Relaxed structures: MgZn4S2Se3

In MgZn4S2Se3, every Zn atom was replaced by Be or Cd. Each began in the structure of MgZn4S2Se3, and the atoms and the lattice relaxed within its symmetry.

MgZn4S2Se3 (R3m), relaxed in r2SCAN (our DFT code):
{"group": "R3m", "cell": {"a": 3.967, "c": 48.634}, "sites": [["Mg", "3a", 0, 0, 0.5967], ["S", "3a", 0, 0, 0.2466], ["S", "3a", 0, 0, 0.8507], ["Se", "3a", 0, 0, 0.051], ["Se", "3a", 0, 0, 0.452], ["Se", "3a", 0, 0, 0.6497], ["Zn", "3a", 0, 0, 0.0007], ["Zn", "3a", 0, 0, 0.1984], ["Zn", "3a", 0, 0, 0.4016], ["Zn", "3a", 0, 0, 0.8027]]}

MgZn4S2Se3 (R3m), relaxed in vdW-DF3-opt1 (Quantum ESPRESSO):
{"group": "R3m", "cell": {"a": 3.951, "c": 48.459}, "sites": [["Mg", "3a", 0, 0, 0.4034], ["S", "3a", 0, 0, 0.1493], ["S", "3a", 0, 0, 0.7534], ["Se", "3a", 0, 0, 0.3503], ["Se", "3a", 0, 0, 0.548], ["Se", "3a", 0, 0, 0.949], ["Zn", "3a", 0, 0, 0.1973], ["Zn", "3a", 0, 0, 0.5984], ["Zn", "3a", 0, 0, 0.8016], ["Zn", "3a", 0, 0, 0.9993]]}

MgZn4S2Se3 (R3m), relaxed in BLYP (SIESTA):
{"group": "R3m", "cell": {"a": 4.101, "c": 50.163}, "sites": [["Mg", "3a", 0, 0, 0.4035], ["S", "3a", 0, 0, 0.149], ["S", "3a", 0, 0, 0.7527], ["Se", "3a", 0, 0, 0.3509], ["Se", "3a", 0, 0, 0.548], ["Se", "3a", 0, 0, 0.9494], ["Zn", "3a", 0, 0, 0.197], ["Zn", "3a", 0, 0, 0.5986], ["Zn", "3a", 0, 0, 0.801], ["Zn", "3a", 0, 0, 0]]}

MgBe4S2Se3 (R3m), relaxed in PBEsol (our DFT code):
{"group": "R3m", "cell": {"a": 3.646, "c": 45.262}, "sites": [["Be", "3a", 0, 0, 0.1983], ["Be", "3a", 0, 0, 0.5971], ["Be", "3a", 0, 0, 0.8049], ["Be", "3a", 0, 0, 0.9956], ["Mg", "3a", 0, 0, 0.4024], ["S", "3a", 0, 0, 0.1523], ["S", "3a", 0, 0, 0.7589], ["Se", "3a", 0, 0, 0.3455], ["Se", "3a", 0, 0, 0.5482], ["Se", "3a", 0, 0, 0.9468]]}

MgBe4S2Se3 (R3m), relaxed in vdW-DF3-opt1 (Quantum ESPRESSO):
{"group": "R3m", "cell": {"a": 3.657, "c": 45.342}, "sites": [["Be", "3a", 0, 0, 0.1982], ["Be", "3a", 0, 0, 0.5971], ["Be", "3a", 0, 0, 0.8047], ["Be", "3a", 0, 0, 0.9958], ["Mg", "3a", 0, 0, 0.4024], ["S", "3a", 0, 0, 0.1521], ["S", "3a", 0, 0, 0.7586], ["Se", "3a", 0, 0, 0.3458], ["Se", "3a", 0, 0, 0.5482], ["Se", "3a", 0, 0, 0.9469]]}

MgCd4S2Se3 (R3m), relaxed in r2SCAN (our DFT code):
{"group": "R3m", "cell": {"a": 4.232, "c": 52.017}, "sites": [["Cd", "3a", 0, 0, 0.2013], ["Cd", "3a", 0, 0, 0.4008], ["Cd", "3a", 0, 0, 0.8037], ["Cd", "3a", 0, 0, 0.998], ["Mg", "3a", 0, 0, 0.5965], ["S", "3a", 0, 0, 0.2505], ["S", "3a", 0, 0, 0.8526], ["Se", "3a", 0, 0, 0.0489], ["Se", "3a", 0, 0, 0.4518], ["Se", "3a", 0, 0, 0.646]]}

MgCd4S2Se3 (R3m), relaxed in PBEsol (our DFT code):
{"group": "R3m", "cell": {"a": 4.204, "c": 51.547}, "sites": [["Cd", "3a", 0, 0, 0.0019], ["Cd", "3a", 0, 0, 0.1963], ["Cd", "3a", 0, 0, 0.5992], ["Cd", "3a", 0, 0, 0.7989], ["Mg", "3a", 0, 0, 0.4037], ["S", "3a", 0, 0, 0.1474], ["S", "3a", 0, 0, 0.7497], ["Se", "3a", 0, 0, 0.3538], ["Se", "3a", 0, 0, 0.5482], ["Se", "3a", 0, 0, 0.951]]}

MgCd4S2Se3 (R3m), relaxed in vdW-DF3-opt1 (Quantum ESPRESSO):
{"group": "R3m", "cell": {"a": 4.218, "c": 51.798}, "sites": [["Cd", "3a", 0, 0, 0.2014], ["Cd", "3a", 0, 0, 0.4008], ["Cd", "3a", 0, 0, 0.8038], ["Cd", "3a", 0, 0, 0.998], ["Mg", "3a", 0, 0, 0.5962], ["S", "3a", 0, 0, 0.2506], ["S", "3a", 0, 0, 0.8527], ["Se", "3a", 0, 0, 0.0489], ["Se", "3a", 0, 0, 0.4518], ["Se", "3a", 0, 0, 0.6459]]}

MgCd4S2Se3 (R3m), relaxed in BLYP (SIESTA):
{"group": "R3m", "cell": {"a": 4.356, "c": 53.513}, "sites": [["Cd", "3a", 0, 0, 0.2015], ["Cd", "3a", 0, 0, 0.4007], ["Cd", "3a", 0, 0, 0.8036], ["Cd", "3a", 0, 0, 0.9979], ["Mg", "3a", 0, 0, 0.5966], ["S", "3a", 0, 0, 0.2507], ["S", "3a", 0, 0, 0.8526], ["Se", "3a", 0, 0, 0.0489], ["Se", "3a", 0, 0, 0.4517], ["Se", "3a", 0, 0, 0.6459]]}

MgCd4S2Se3 (R3m), held on the lattice of MgZn4S2Se3, relaxed in r2SCAN (our DFT code):
{"group": "R3m", "cell": {"a": 3.967, "c": 48.636}, "sites": [["Cd", "3a", 0, 0, 0.2023], ["Cd", "3a", 0, 0, 0.4009], ["Cd", "3a", 0, 0, 0.8047], ["Cd", "3a", 0, 0, 0.9972], ["Mg", "3a", 0, 0, 0.595], ["S", "3a", 0, 0, 0.2519], ["S", "3a", 0, 0, 0.8538], ["Se", "3a", 0, 0, 0.0481], ["Se", "3a", 0, 0, 0.4518], ["Se", "3a", 0, 0, 0.6443]]}

MgCd4S2Se3 (R3m), held on the lattice of MgZn4S2Se3, relaxed in PBEsol (our DFT code):
{"group": "R3m", "cell": {"a": 3.946, "c": 48.417}, "sites": [["Cd", "3a", 0, 0, 0.2023], ["Cd", "3a", 0, 0, 0.401], ["Cd", "3a", 0, 0, 0.8048], ["Cd", "3a", 0, 0, 0.9972], ["Mg", "3a", 0, 0, 0.5947], ["S", "3a", 0, 0, 0.2519], ["S", "3a", 0, 0, 0.8539], ["Se", "3a", 0, 0, 0.0481], ["Se", "3a", 0, 0, 0.4518], ["Se", "3a", 0, 0, 0.6443]]}

MgCd4S2Se3 (R3m), held on the lattice of MgZn4S2Se3, relaxed in vdW-DF3-opt1 (Quantum ESPRESSO):
{"group": "R3m", "cell": {"a": 3.951, "c": 48.459}, "sites": [["Cd", "3a", 0, 0, 0.2027], ["Cd", "3a", 0, 0, 0.4009], ["Cd", "3a", 0, 0, 0.8049], ["Cd", "3a", 0, 0, 0.997], ["Mg", "3a", 0, 0, 0.5944], ["S", "3a", 0, 0, 0.2525], ["S", "3a", 0, 0, 0.8541], ["Se", "3a", 0, 0, 0.0479], ["Se", "3a", 0, 0, 0.4518], ["Se", "3a", 0, 0, 0.6438]]}
